Computed properties of In2P2S2TeSe5 (P1)

This crystal was modelled from InPSSe3 (P1) by replacing 16.7% of the Se by Te in an ordered pattern.

How was it computed?
r2SCAN: meta-GGA DFT (our DFT code), gave the structure
HSE06: hybrid DFT (our DFT code), at the r2SCAN geometry
PBEsol: plane-wave DFT (our DFT code), relaxed for itself

Computing times, on virtual CPUs of a shared AMD EPYC server
Method | k-points | One run
r2SCAN (our DFT code) | 4×4×3 | 2 min on 1 CPU
PBEsol (our DFT code) | 4×4×3 | 91 s on 1 CPU
SCAN+rVV10 (VASP) | 4×4×3 | not given
DD-RSH-CAM (VASP) | 2×2×2 | not given
HSE06 (our DFT code) | 2×2×2 | 60 s on 1 CPU
One run is the wall time to compute the 12-atom cell from scratch, at fixed geometry with those k-points, plus any analysis of its bands, orbitals and charges, which differs between methods. One run of DD-RSH-CAM (VASP) leaves out the run for its permittivity.

Spin-orbit coupling is left out of the properties listed below, though the crystal holds Te. The formation energy's elemental references include orthorhombic P and the S8 molecule.

Where are the atoms?
The crystal is triclinic, P1 (No. 1), with a = 6.413 Å, b = 6.423 Å, c = 8.496 Å, α = 92.0°, β = 90.0°, γ = 95.6°. Its sites are P (0.499, 0.996, 0.745), (0.999, 0.481, 0.257); S (0.407, 0.681, 0.756), (0.914, 0.165, 0.261); Te (0.834, 0.595, 0.018); Se (0.353, 0.104, 0.529), (0.338, 0.582, 0.231), (0.838, 0.092, 0.722), (0.400, 0.143, 0.969), (0.902, 0.628, 0.482); In (0.004, 0.007, 0.995), (0.505, 0.496, 0.501).

What is known of its stability?
At 0 K, r2SCAN finds no imaginary vibration at the zone centre. Its r2SCAN energy of mixing from InPSSe3 and InPSTe3 in the P1 structure is +6 meV/atom.

What does the calculation predict?
Property | r2SCAN | HSE06 | PBEsol
Band gap (eV) | 1.69 | 2.25 | 1.17
Formation energy (eV/atom) | −0.359 | n/a | −0.236
Volume per atom (Å³) | 29.01 | n/a | 27.28
Mean static permittivity | 9.7 | n/a | n/a

In r2SCAN the gap is direct in this ordered cell; the valence edge is mainly Se p and Te p. The machine-learned potential PET-OMAD-S+D3(BJ) disagrees on the volume per atom, giving 25.03 Å³.